Relaxed structures: YCuO3

Biaxial strain was applied to YCuO3 in the (0001) plane. Positive strain is tensile. Indices refer to the conventional cell of the ordered crystal (R-3c). The atoms and the rest of the lattice relaxed, so that the only stress is the imposed one.

YCuO3 (R-3c), unstable to distortion according to a learned potential, relaxed in HSE06 (our DFT code):
{"group": "R-3c", "cell": {"a": 5.41, "c": 12.539}, "sites": [["Cu", "6b", 0, 0, 0], ["O", "18e", 0, 0.4132, 0.25], ["Y", "6a", 0, 0, 0.25]]}

YCuO3 (R-3c), unstable to distortion according to a learned potential, relaxed in HSE12s (our DFT code):
{"group": "R-3c", "cell": {"a": 5.382, "c": 12.498}, "sites": [["Cu", "6b", 0, 0, 0], ["O", "18e", 0, 0.4147, 0.25], ["Y", "6a", 0, 0, 0.25]]}

YCuO3 (R-3c), -0.8% biaxial strain in the (0001) plane, relaxed in r2SCAN (our DFT code):
{"group": "R-3c", "cell": {"a": 5.373, "c": 12.624}, "sites": [["Cu", "6b", 0, 0, 0], ["O", "18e", 0, 0.4159, 0.25], ["Y", "6a", 0, 0, 0.25]]}

YCuO3 (R-3c), -0.8% biaxial strain in the (0001) plane, relaxed in PBEsol (Quantum ESPRESSO):
{"group": "R-3c", "cell": {"a": 5.375, "c": 12.503}, "sites": [["Cu", "6b", 0, 0, 0], ["O", "18e", 0, 0.4133, 0.25], ["Y", "6a", 0, 0, 0.25]]}

YCuO3 (R-3c), -0.8% biaxial strain in the (0001) plane, relaxed in HSE06 (our DFT code):
{"group": "R-3c", "cell": {"a": 5.366, "c": 12.635}, "sites": [["Cu", "6b", 0, 0, 0], ["O", "18e", 0, 0.415, 0.25], ["Y", "6a", 0, 0, 0.25]]}

YCuO3 (R-3c), -0.8% biaxial strain in the (0001) plane, relaxed in HSE12s (our DFT code):
{"group": "R-3c", "cell": {"a": 5.339, "c": 12.591}, "sites": [["Cu", "6b", 0, 0, 0], ["O", "18e", 0, 0.4164, 0.25], ["Y", "6a", 0, 0, 0.25]]}

YCuO3 (R-3c), +0.8% biaxial strain in the (0001) plane, relaxed in r2SCAN (our DFT code):
{"group": "R-3c", "cell": {"a": 5.46, "c": 12.434}, "sites": [["Cu", "6b", 0, 0, 0], ["O", "18e", 0, 0.4125, 0.25], ["Y", "6a", 0, 0, 0.25]]}

YCuO3 (R-3c), +0.8% biaxial strain in the (0001) plane, relaxed in PBEsol (Quantum ESPRESSO):
{"group": "R-3c", "cell": {"a": 5.462, "c": 12.299}, "sites": [["Cu", "6b", 0, 0, 0], ["O", "18e", 0, 0.41, 0.25], ["Y", "6a", 0, 0, 0.25]]}

YCuO3 (R-3c), +0.8% biaxial strain in the (0001) plane, relaxed in HSE06 (our DFT code):
{"group": "R-3c", "cell": {"a": 5.453, "c": 12.447}, "sites": [["Cu", "6b", 0, 0, 0], ["O", "18e", 0, 0.4116, 0.25], ["Y", "6a", 0, 0, 0.25]]}

YCuO3 (R-3c), +0.8% biaxial strain in the (0001) plane, relaxed in HSE12s (our DFT code):
{"group": "R-3c", "cell": {"a": 5.426, "c": 12.408}, "sites": [["Cu", "6b", 0, 0, 0], ["O", "18e", 0, 0.413, 0.25], ["Y", "6a", 0, 0, 0.25]]}

YCuO3 (R-3c), +1.6% biaxial strain in the (0001) plane, relaxed in r2SCAN (our DFT code):
{"group": "R-3c", "cell": {"a": 5.503, "c": 12.344}, "sites": [["Cu", "6b", 0, 0, 0], ["O", "18e", 0, 0.4109, 0.25], ["Y", "6a", 0, 0, 0.25]]}

YCuO3 (R-3c), +1.6% biaxial strain in the (0001) plane, relaxed in PBEsol (Quantum ESPRESSO):
{"group": "R-3c", "cell": {"a": 5.505, "c": 12.203}, "sites": [["Cu", "6b", 0, 0, 0], ["O", "18e", 0, 0.4085, 0.25], ["Y", "6a", 0, 0, 0.25]]}

YCuO3 (R-3c), +1.6% biaxial strain in the (0001) plane, relaxed in WC (GPAW):
{"group": "R-3c", "cell": {"a": 5.523, "c": 12.185}, "sites": [["Cu", "6b", 0, 0, 0], ["O", "18e", 0, 0.4061, 0.25], ["Y", "6a", 0, 0, 0.25]]}

YCuO3 (R-3c), +1.6% biaxial strain in the (0001) plane, relaxed in HSE06 (our DFT code):
{"group": "R-3c", "cell": {"a": 5.496, "c": 12.358}, "sites": [["Cu", "6b", 0, 0, 0], ["O", "18e", 0, 0.4101, 0.25], ["Y", "6a", 0, 0, 0.25]]}

YCuO3 (R-3c), +1.6% biaxial strain in the (0001) plane, relaxed in HSE12s (our DFT code):
{"group": "R-3c", "cell": {"a": 5.469, "c": 12.321}, "sites": [["Cu", "6b", 0, 0, 0], ["O", "18e", 0, 0.4115, 0.25], ["Y", "6a", 0, 0, 0.25]]}

YCuO3 (R-3c), +1.6% biaxial strain in the (0001) plane, other dimensions held, relaxed in r2SCAN (our DFT code):
{"group": "R-3c", "cell": {"a": 5.503, "c": 12.527}, "sites": [["Cu", "6b", 0, 0, 0], ["O", "18e", 0, 0.4111, 0.25], ["Y", "6a", 0, 0, 0.25]]}

YCuO3 (R-3c), +1.6% biaxial strain in the (0001) plane, other dimensions held, relaxed in PBEsol (Quantum ESPRESSO):
{"group": "R-3c", "cell": {"a": 5.505, "c": 12.398}, "sites": [["Cu", "6b", 0, 0, 0], ["O", "18e", 0, 0.4087, 0.25], ["Y", "6a", 0, 0, 0.25]]}

YCuO3 (R-3c), +1.6% biaxial strain in the (0001) plane, other dimensions held, relaxed in HSE06 (our DFT code):
{"group": "R-3c", "cell": {"a": 5.496, "c": 12.538}, "sites": [["Cu", "6b", 0, 0, 0], ["O", "18e", 0, 0.4101, 0.25], ["Y", "6a", 0, 0, 0.25]]}

YCuO3 (R-3c), +1.6% biaxial strain in the (0001) plane, other dimensions held, relaxed in HSE12s (our DFT code):
{"group": "R-3c", "cell": {"a": 5.469, "c": 12.497}, "sites": [["Cu", "6b", 0, 0, 0], ["O", "18e", 0, 0.4115, 0.25], ["Y", "6a", 0, 0, 0.25]]}
